Relaxed structures from a DFT study of Ru on W's site in WSe2 (P63/mmc)

They can include metastable forms and reference structures, such as a clean host or a free molecule. Learned potentials proposed many of the starting structures, and made any amorphous part.

A periodic cell (RuSe36W17, net moment 2 μB), relaxed in DD-RSH-CAM:
54
Lattice="9.9001 0 0 4.95 8.5737 0 0 0 13.1509" pbc="T T T"
Se 1.688 0.929 1.617
Se 4.952 0.942 1.615
Se 3.289 3.82 1.626
Se 6.58 3.828 1.609
Se 4.949 6.687 1.625
Se 8.265 6.672 1.599
Se 11.536 6.681 1.571
Se 8.27 0.974 1.681
Se 9.898 3.742 1.708
Ru 9.982 1.797 3.275
W 3.311 1.903 3.274
W 6.548 1.942 3.274
W 4.94 4.775 3.274
W 8.195 4.797 3.274
W 11.559 4.834 3.274
W 6.628 7.606 3.274
W 9.912 7.6 3.274
W 13.153 7.582 3.273
Se 9.899 3.741 4.839
Se 1.689 0.929 4.931
Se 4.952 0.941 4.933
Se 8.271 0.973 4.866
Se 3.289 3.819 4.922
Se 6.581 3.828 4.939
Se 4.949 6.687 4.923
Se 8.266 6.672 4.949
Se 11.537 6.681 4.976
Se 3.298 1.907 8.193
Se 6.598 1.906 8.193
Se 9.898 1.905 8.192
Se 4.947 4.764 8.193
Se 8.248 4.762 8.193
Se 11.546 4.763 8.192
Se 6.597 7.621 8.194
Se 9.898 7.623 8.195
Se 13.198 7.623 8.192
W 1.652 0.958 9.848
W 4.954 0.959 9.848
W 8.254 0.959 9.848
W 3.302 3.817 9.848
W 6.603 3.816 9.848
W 9.903 3.814 9.847
W 4.952 6.674 9.848
W 8.253 6.673 9.848
W 11.554 6.673 9.847
Se 3.298 1.906 11.502
Se 6.599 1.905 11.503
Se 9.898 1.905 11.503
Se 4.947 4.764 11.502
Se 8.249 4.762 11.503
Se 11.546 4.763 11.503
Se 6.598 7.621 11.501
Se 9.898 7.621 11.501
Se 13.198 7.623 11.502
